Relaxed structures: GaAlAsSb

One point defect at a time was put into GaAlAsSb: Al-on-Ga antisite; Sb vacancy. The perfect cell has 28 atoms. Its lattice was held, and the atoms relaxed.

GaAlAsSb (R3m), relaxed in PBEsol (GPAW):
{"group": "R3m", "cell": {"a": 4.191, "c": 20.508}, "sites": [["Al", "3a", 0, 0, 0.0055], ["As", "3a", 0, 0, 0.1253], ["Ga", "3a", 0, 0, 0.4951], ["Sb", "3a", 0, 0, 0.6241]]}

A neutral Al-on-Ga antisite in GaAlAsSb (R3m), 28-atom cell, relaxed in PBEsol (GPAW):
{"group": "R3", "cell": {"a": 11.089, "c": 20.508}, "sites": [["Al", "3a", 0, 0, 0.2802], ["Al", "3a", 0, 0, 0.7918], ["Al", "9b", 0.0478, 0.2385, 0.9468], ["Al", "9b", 0.1432, 0.7141, 0.2802], ["As", "3a", 0, 0, 0.1604], ["As", "9b", 0.0476, 0.2381, 0.827], ["As", "9b", 0.143, 0.7145, 0.1604], ["Ga", "9b", 0.0477, 0.2379, 0.4572], ["Ga", "9b", 0.1428, 0.7141, 0.7904], ["Sb", "3a", 0, 0, 0.6622], ["Sb", "9b", 0.0479, 0.2382, 0.3283], ["Sb", "9b", 0.1429, 0.7143, 0.6615]]}
